Relaxed structures: In2NAs

In In2NAs, a fraction x of the In atoms was replaced by Ga. Every composition used one cell of 8 atoms with 4 of these sites, and the atoms and the lattice relaxed.

In2NAs (Pmn21), relaxed in PBE (Quantum ESPRESSO):
{"group": "Pmn2_1", "cell": {"a": 3.872, "b": 7.054, "c": 6.363}, "sites": [["As", "2a", 0, 0.1096, 0.1286], ["In", "2a", 0, 0.1262, 0.5402], ["In", "2a", 0, 0.4586, 0.9612], ["N", "2a", 0, 0.4304, 0.61]]}

In3GaN2As2 (Pm), relaxed in PBE (Quantum ESPRESSO):
{"group": "Pm", "cell": {"a": 6.134, "b": 3.731, "c": 7.081, "beta": 91.62}, "sites": [["As", "1a", 0.1199, 0, 0.8872], ["As", "1b", 0.6197, 0.5, 0.1286], ["Ga", "1b", 0.4598, 0.5, 0.4589], ["In", "1a", 0.5458, 0, 0.8682], ["In", "1a", 0.961, 0, 0.5339], ["In", "1b", 0.0469, 0.5, 0.1317], ["N", "1a", 0.594, 0, 0.558], ["N", "1b", 0.133, 0.5, 0.4335]]}

InGaNAs (Pm), relaxed in PBE (Quantum ESPRESSO):
{"group": "Pm", "cell": {"a": 6.127, "b": 3.706, "c": 6.769, "beta": 92.21}, "sites": [["As", "1a", 0.1147, 0, 0.9142], ["As", "1b", 0.6432, 0.5, 0.1264], ["Ga", "1b", 0.0409, 0.5, 0.1345], ["Ga", "1b", 0.46, 0.5, 0.4471], ["In", "1a", 0.5353, 0, 0.8704], ["In", "1a", 0.9623, 0, 0.5354], ["N", "1a", 0.5919, 0, 0.5536], ["N", "1b", 0.1315, 0.5, 0.4184]]}

InGa3N2As2 (Pm), relaxed in PBE (Quantum ESPRESSO):
{"group": "Pm", "cell": {"a": 6.072, "b": 3.689, "c": 6.484, "beta": 91.29}, "sites": [["As", "1a", 0.1389, 0, 0.9173], ["As", "1b", 0.6363, 0.5, 0.0984], ["Ga", "1a", 0.5333, 0, 0.8691], ["Ga", "1b", 0.0364, 0.5, 0.131], ["Ga", "1b", 0.4585, 0.5, 0.447], ["In", "1a", 0.961, 0, 0.5463], ["N", "1a", 0.5883, 0, 0.5681], ["N", "1b", 0.1272, 0.5, 0.4228]]}

Ga2NAs (Pmn21), relaxed in PBE (Quantum ESPRESSO):
{"group": "Pmn2_1", "cell": {"a": 3.585, "b": 6.438, "c": 5.883}, "sites": [["As", "2a", 0, 0.0975, 0.1297], ["Ga", "2a", 0, 0.137, 0.5361], ["Ga", "2a", 0, 0.4504, 0.9621], ["N", "2a", 0, 0.4366, 0.612]]}
